Relaxed structures: LaThN2I

In LaThN2I at 2 GPa, every Th atom was replaced by Zr, Sn or Hf. Each began in the structure of LaThN2I, and the atoms and the lattice relaxed at 2 GPa within its symmetry.

LaZrN2I (P21/m), at 2 GPa, relaxed in HSE06:
{"group": "P2_1/m", "cell": {"a": 7.496, "b": 4.249, "c": 7.775, "beta": 113.22}, "sites": [["I", "2e", 0.4909, 0.25, 0.7589], ["La", "2e", 0.1557, 0.75, 0.4312], ["N", "2e", 0.0069, 0.25, 0.3579], ["N", "2e", 0.0541, 0.25, 0.9164], ["Zr", "2e", 0.1117, 0.75, 0.9266]]}

LaZrN2I (P21/m), at 2 GPa, relaxed in PBEsol:
{"group": "P2_1/m", "cell": {"a": 7.232, "b": 4.212, "c": 7.718, "beta": 112.11}, "sites": [["I", "2e", 0.4793, 0.25, 0.7641], ["La", "2e", 0.1615, 0.75, 0.429], ["N", "2e", 0.0086, 0.25, 0.3601], ["N", "2e", 0.0515, 0.25, 0.9115], ["Zr", "2e", 0.1173, 0.75, 0.9246]]}

LaZrN2I (P21/m), at 2 GPa, relaxed in r2SCAN:
{"group": "P2_1/m", "cell": {"a": 7.457, "b": 4.26, "c": 7.793, "beta": 112.86}, "sites": [["I", "2e", 0.4878, 0.25, 0.7602], ["La", "2e", 0.1573, 0.75, 0.4305], ["N", "2e", 0.0074, 0.25, 0.3581], ["N", "2e", 0.0542, 0.25, 0.9158], ["Zr", "2e", 0.1136, 0.75, 0.9265]]}

LaSnN2I (P21/m), at 2 GPa, relaxed in HSE06:
{"group": "P2_1/m", "cell": {"a": 7.65, "b": 4.265, "c": 7.924, "beta": 116.25}, "sites": [["I", "2e", 0.4949, 0.75, 0.2384], ["La", "2e", 0.1629, 0.75, 0.4463], ["N", "2e", 0.0049, 0.25, 0.3675], ["N", "2e", 0.0611, 0.25, 0.922], ["Sn", "2e", 0.0911, 0.75, 0.9159]]}

LaSnN2I (P21/m), at 2 GPa, relaxed in PBEsol:
{"group": "P2_1/m", "cell": {"a": 7.36, "b": 4.259, "c": 7.863, "beta": 114.85}, "sites": [["I", "2e", 0.4907, 0.25, 0.762], ["La", "2e", 0.1664, 0.75, 0.4406], ["N", "2e", 0.0061, 0.25, 0.3698], ["N", "2e", 0.0647, 0.25, 0.9209], ["Sn", "2e", 0.0998, 0.75, 0.916]]}

LaSnN2I (P21/m), at 2 GPa, relaxed in r2SCAN:
{"group": "P2_1/m", "cell": {"a": 7.557, "b": 4.272, "c": 7.941, "beta": 115.26}, "sites": [["I", "2e", 0.4996, 0.25, 0.7626], ["La", "2e", 0.165, 0.75, 0.4437], ["N", "2e", 0.0055, 0.25, 0.3677], ["N", "2e", 0.0626, 0.25, 0.9217], ["Sn", "2e", 0.0941, 0.75, 0.9152]]}

LaHfN2I (P21/m), at 2 GPa, relaxed in HSE06:
{"group": "P2_1/m", "cell": {"a": 7.56, "b": 4.251, "c": 7.733, "beta": 114.13}, "sites": [["Hf", "2e", 0.1093, 0.75, 0.9293], ["I", "2e", 0.4962, 0.25, 0.7596], ["La", "2e", 0.1554, 0.75, 0.4342], ["N", "2e", 0.0072, 0.25, 0.3579], ["N", "2e", 0.0631, 0.25, 0.9239]]}

LaHfN2I (P21/m), at 2 GPa, relaxed in PBEsol:
{"group": "P2_1/m", "cell": {"a": 7.309, "b": 4.221, "c": 7.655, "beta": 113.24}, "sites": [["Hf", "2e", 0.114, 0.75, 0.9286], ["I", "2e", 0.486, 0.25, 0.764], ["La", "2e", 0.1605, 0.75, 0.432], ["N", "2e", 0.0087, 0.25, 0.3594], ["N", "2e", 0.0628, 0.25, 0.9205]]}

LaHfN2I (P21/m), at 2 GPa, relaxed in r2SCAN:
{"group": "P2_1/m", "cell": {"a": 7.531, "b": 4.258, "c": 7.728, "beta": 113.92}, "sites": [["Hf", "2e", 0.1101, 0.75, 0.9299], ["I", "2e", 0.4945, 0.25, 0.7614], ["La", "2e", 0.1573, 0.75, 0.4341], ["N", "2e", 0.0077, 0.25, 0.3573], ["N", "2e", 0.0648, 0.25, 0.9251]]}
